Monoclinic Al2In4N5As from first principles

Al2In4N5As was derived from In6N5As (P31m; itself made from InN by substitution) by replacing 33.3% of the In by Al in an ordered pattern.

How was it computed?
r2SCAN: meta-GGA DFT (VASP), gave the structure
HSE06: hybrid DFT (VASP), at the r2SCAN geometry
PBEsol: plane-wave DFT (VASP), relaxed for itself

Computing times, on virtual CPUs of a shared AMD EPYC server
Method | k-points | One run
r2SCAN (VASP) | 5×5×4 | not given
r2SCAN (GPAW) | 5×5×4 | 20 min on 8 CPUs
PBEsol (VASP) | 5×5×4 | not given
r2SCAN+rVV10 (VASP) | 5×5×4 | not given
MGGAC (VASP) | 5×5×4 | not given
HSE06 (VASP) | 3×3×3 | not given
One run is the wall time to compute the 12-atom cell from scratch, at fixed geometry with those k-points, plus any analysis of its bands, orbitals and charges, which differs between methods.

Where are the atoms?
The crystal is monoclinic (Cm). Its primitive cell in POSCAR format:
Al2In4N5As
1.0
3.0748 0.0452 5.1755
3.0748 0.0452 -5.1755
0.0849 5.786 0
N As In Al
5 1 4 2
Direct
0.3591 0.6605 0.1053
0.0011 0.3162 0.6108
0.6828 0.6828 0.6525
0.6605 0.3591 0.1053
0.3162 0.0011 0.6108
0.97 0.97 0.154
0.3416 0.6673 0.4845
0.0053 0.3737 0.9829
0.6673 0.3416 0.4845
0.3737 0.0053 0.9829
0.9952 0.9952 0.5685
0.6272 0.6272 0.978

What does the calculation predict?
Method | Band gap (eV) | Formation energy (eV/atom) | Volume per atom (Å³) | Harmonic-mean electron mass (m_e)
r2SCAN | 0.45 | −0.471 | 15.34 | 0.094
HSE06 | 0.95 | n/a | n/a | n/a
PBEsol | 0.06 | −0.352 | 15.25 | n/a

In r2SCAN the gap is nearly direct; the valence edge is mainly N p and As p; the conduction edge is mainly N s and In s.

What is known of its stability?
At 0 K, the machine-learned potential MACE-MPA-0 finds no imaginary vibration at the zone centre. Its r2SCAN energy of mixing from In6N5As and Al6N5As in the P31m structure is +34 meV/atom.